Relaxed structures: MnNiSeS

A uniaxial stress strained MnNiSeS along [010]. Positive strain is tensile. Indices refer to the conventional cell of the ordered crystal (Pmm2). On the tetragonal axes of the simpler crystal in which Se and S aren't told apart, [010] is of the type <100>. The atoms and the rest of the lattice relaxed, so that the only stress is the imposed one.

MnNiSeS (Pmm2), relaxed in r2SCAN+rVV10 (VASP):
{"group": "Pmm2", "cell": {"a": 3.595, "b": 3.623, "c": 5.263}, "sites": [["Mn", "1d", 0.5, 0.5, 0.0112], ["Ni", "1a", 0, 0, 0.0123], ["S", "1b", 0, 0.5, 0.2411], ["Se", "1c", 0.5, 0, 0.7355]]}

MnNiSeS (Pmm2), relaxed in rev-vdW-DF2 (VASP):
{"group": "Pmm2", "cell": {"a": 3.606, "b": 3.636, "c": 5.243}, "sites": [["Mn", "1d", 0.5, 0.5, 0.0113], ["Ni", "1a", 0, 0, 0.0126], ["S", "1b", 0, 0.5, 0.2459], ["Se", "1c", 0.5, 0, 0.7302]]}

MnNiSeS (Pmm2), -1% uniaxial strain along [010], relaxed in r2SCAN+rVV10 (VASP):
{"group": "Pmm2", "cell": {"a": 3.587, "b": 3.608, "c": 5.276}, "sites": [["Mn", "1d", 0.5, 0.5, 0.9868], ["Ni", "1a", 0, 0, 0.9899], ["S", "1c", 0.5, 0, 0.7584], ["Se", "1b", 0, 0.5, 0.2648]]}

MnNiSeS (Pmm2), -1% uniaxial strain along [010], relaxed in rev-vdW-DF2 (VASP):
{"group": "Pmm2", "cell": {"a": 3.6, "b": 3.619, "c": 5.255}, "sites": [["Mn", "1d", 0.5, 0.5, 0.9867], ["Ni", "1a", 0, 0, 0.9896], ["S", "1c", 0.5, 0, 0.7536], ["Se", "1b", 0, 0.5, 0.2701]]}

MnNiSeS (Pmm2), +1% uniaxial strain along [010], relaxed in r2SCAN+rVV10 (VASP):
{"group": "Pmm2", "cell": {"a": 3.583, "b": 3.659, "c": 5.244}, "sites": [["Mn", "1d", 0.5, 0.5, 0.0093], ["Ni", "1a", 0, 0, 0.0145], ["S", "1b", 0, 0.5, 0.2408], ["Se", "1c", 0.5, 0, 0.7354]]}

MnNiSeS (Pmm2), +1% uniaxial strain along [010], relaxed in rev-vdW-DF2 (VASP):
{"group": "Pmm2", "cell": {"a": 3.593, "b": 3.673, "c": 5.228}, "sites": [["Mn", "1d", 0.5, 0.5, 0.0094], ["Ni", "1a", 0, 0, 0.0147], ["S", "1b", 0, 0.5, 0.2454], ["Se", "1c", 0.5, 0, 0.7304]]}

MnNiSeS (Pmm2), +2% uniaxial strain along [010], relaxed in r2SCAN+rVV10 (VASP):
{"group": "Pmm2", "cell": {"a": 3.573, "b": 3.695, "c": 5.228}, "sites": [["Mn", "1d", 0.5, 0.5, 0.0076], ["Ni", "1a", 0, 0, 0.0165], ["S", "1b", 0, 0.5, 0.2404], ["Se", "1c", 0.5, 0, 0.7356]]}

MnNiSeS (Pmm2), +2% uniaxial strain along [010], relaxed in rev-vdW-DF2 (VASP):
{"group": "Pmm2", "cell": {"a": 3.581, "b": 3.709, "c": 5.212}, "sites": [["Mn", "1d", 0.5, 0.5, 0.0076], ["Ni", "1a", 0, 0, 0.0168], ["S", "1b", 0, 0.5, 0.245], ["Se", "1c", 0.5, 0, 0.7306]]}

MnNiSeS (Pmm2), +2% uniaxial strain along [010], other dimensions held, relaxed in r2SCAN+rVV10 (VASP):
{"group": "Pmm2", "cell": {"a": 3.595, "b": 3.695, "c": 5.261}, "sites": [["Mn", "1d", 0.5, 0.5, 0.0084], ["Ni", "1a", 0, 0, 0.0155], ["S", "1b", 0, 0.5, 0.2382], ["Se", "1c", 0.5, 0, 0.7379]]}

MnNiSeS (Pmm2), +2% uniaxial strain along [010], other dimensions held, relaxed in rev-vdW-DF2 (VASP):
{"group": "Pmm2", "cell": {"a": 3.606, "b": 3.709, "c": 5.242}, "sites": [["Mn", "1d", 0.5, 0.5, 0.0086], ["Ni", "1a", 0, 0, 0.0157], ["S", "1b", 0, 0.5, 0.2428], ["Se", "1c", 0.5, 0, 0.7329]]}
